Computed properties of CsTaN2 (Fd-3m)

CsTaN2 was modelled from CsNbN2 (Fd-3m) by replacing Nb by Ta.

Method
VASP relaxed the cell in HSE06, with PBE PAW potentials (N, Cs_sv, Ta_pv), a 520 eV cutoff, Gaussian smearing of 0.02 eV, 25% exact exchange screened at 0.2 1/Å, and energies, forces and stresses corrected to twice the k-points along each axis by r2SCAN's change. A copy was also relaxed with r2SCAN (VASP).

Computing times, on virtual CPUs of a shared Intel Xeon server
Method | k-points | One run
HSE06 (VASP) | 3×3×3 | 6.8 min on 4 CPUs
r2SCAN (VASP) | 6×6×6 | 2.6 min on 1 CPU
TASK (VASP) | 6×6×6 | 1.8 min on 1 CPU
mBJ (VASP) | 6×6×6 | 5.2 min on 1 CPU
r2SCAN0 (VASP) | 3×3×3 | 3.8 min on 4 CPUs
HSE06+BSE (VASP) | 5×5×5 | 13 min on 16 CPUs
One run is the wall time to compute the 8-atom cell from scratch, at fixed geometry with those k-points, plus any analysis of its bands, orbitals and charges, which differs between methods. Semilocal runs correct the energies, forces and stresses of HSE06 (VASP) for a coarse k-mesh, and a single run's time leaves them out. The time of a method with +BSE in its name includes its semilocal bands and screening, but not the run whose gap it borrows.

A machine-learned potential finds that this structure, once disturbed, distorts and gains at least 7 meV per atom. Optical values are for the mean permittivity over polarisations, from direct transitions, broadened by 0.1 eV or more, and lack excitons, local fields and phonons. They have a k-mesh of their own (10×10×10), which can leave them a few per cent off. For HSE06 they come from its own bands, often on a coarser mesh. The onset of absorption is not the band gap. In tests on known crystals, it was typically 23% too low in PBEsol and 8% too low in r2SCAN, but 9% too high with the hybrid HSE06. The HSE06 k-mesh is coarse, which can put its gap about 0.05 eV off.

Structure
The crystal is cubic (Fd-3m). Its primitive cell in JSON:
{"lattice_angstrom": [[0.0, 4.4415, 4.4415], [4.4415, 0.0, 4.4415], [4.4415, 4.4415, 0.0]], "species": ["N", "N", "N", "N", "Ta", "Ta", "Cs", "Cs"], "fractional": [[0.125, 0.125, 0.125], [0.625, 0.125, 0.125], [0.125, 0.125, 0.625], [0.125, 0.625, 0.125], [0.0, 0.0, 0.0], [0.25, 0.25, 0.25], [0.75, 0.75, 0.75], [0.5, 0.5, 0.5]]}

Stability
At 0 K, PBEsol in the program VASP finds it unstable, with imaginary vibration at the zone centre (down to 111i cm⁻¹).

Properties
Band gap (eV): HSE06 gives 3.09, r2SCAN gives 2.49
Formation energy (eV/atom): HSE06 gives −0.991, r2SCAN gives −1.152
Volume per atom (Å³): HSE06 gives 21.90, r2SCAN gives 22.04
Onset of strong absorption (10 per μm), in eV: HSE06 gives 3.27, r2SCAN gives 2.70

In HSE06 the gap is nearly direct; the conduction edge is mainly Ta d. r2SCAN0 typically makes a semiconductor's gap 0.7 eV too wide. The hybrid r2SCAN0 in the program VASP disagrees on the band gap, giving 4.04 eV. Excitons were added by the Bethe-Salpeter equation (HSE06+BSE, in VASP), on r2SCAN bands moved rigidly to the gap of HSE06. The equation's k-mesh and limited bands can put its refractive index 5% off, or 10% near the absorption edge. HSE06's gap is often 1 to 3 eV too narrow in a wide-gap crystal, and about 1 eV in a thin film, which puts the excitons too low by as much, and an index up to 15% too high. In HSE06+BSE, the mean refractive index at 589 nm is 2.90.

Experiment
The measured lattice constant a is 8.779 Å at 293 K (Cordes, 2019), while HSE06 gives 8.883 Å. The measured band gap is 2.2 eV (Cordes, 2019), while HSE06 gives 3.09 eV.